Mo4Ru3Ni3 (P3m1)

The starting structure is that of Ru (P6_3/mmc), with 2/5 of the Ru replaced by Mo and 3/10 of the Ru replaced by Ni in one ordered arrangement.

How was it computed?
Structure relaxed by PBEsol in the program VASP. Relaxed separately: the machine-learned potential MACE-MPA-0 and r2SCAN (VASP).

Computing times, on virtual CPUs of a shared Intel Xeon server
Method | k-points | One run
PBEsol (VASP) | 14×14×2 | 2.3 min on 6 CPUs
MS0 (VASP) | 14×14×2 | 1.7 h on 2 CPUs
r2SCAN (VASP) | 14×14×2 | 2.8 min on 16 CPUs
MACE-MPA-0 | n/a | under 1 s on 1 CPU
One run is the wall time to compute the 10-atom cell from scratch, at fixed geometry with those k-points, plus any analysis of its bands, orbitals and charges, which differs between methods.

A machine-learned potential finds that this structure, once disturbed, distorts and gains at least 19 meV per atom. The properties listed below are for a state with no moment on Ni. The density of states is a broadened average over interpolated bands, and can be 20% or more from the value at the Fermi level itself.

What does the calculation predict?
Property | Method and value
Formation energy (eV/atom) | PBEsol gives 0.201, MACE-MPA-0 gives 0.188, r2SCAN gives 0.242
Volume per atom (Å³) | PBEsol gives 13.48, MACE-MPA-0 gives 13.95, r2SCAN gives 13.72
Density of states at E_F (states/eV per atom) | PBEsol gives 1.23, r2SCAN gives 1.19

It has no band gap in PBEsol, and the states at the Fermi level are mainly Ni d, Ru d and Mo d.

What is known of its stability?
At 0 K, MACE-MPA-0 finds it unstable, with imaginary vibration at the zone centre (down to 33i cm⁻¹). In PBEsol it is unstable against its elements.

Where are the atoms?
The crystal is trigonal (P3m1). Its primitive cell in fractional coordinates:
a, b, c = 2.689, 2.689, 21.525 Å; α, β, γ = 90°, 90°, 120°
Ni 0.6667 0.3333 0.2429
Ni 0 0 0.7631
Ni 0 0 0.9499
Mo 0.6667 0.3333 0.0487
Mo 0.6667 0.3333 0.4364
Mo 0 0 0.5512
Mo 0.6667 0.3333 0.666
Ru 0 0 0.1475
Ru 0 0 0.3376
Ru 0.6667 0.3333 0.8567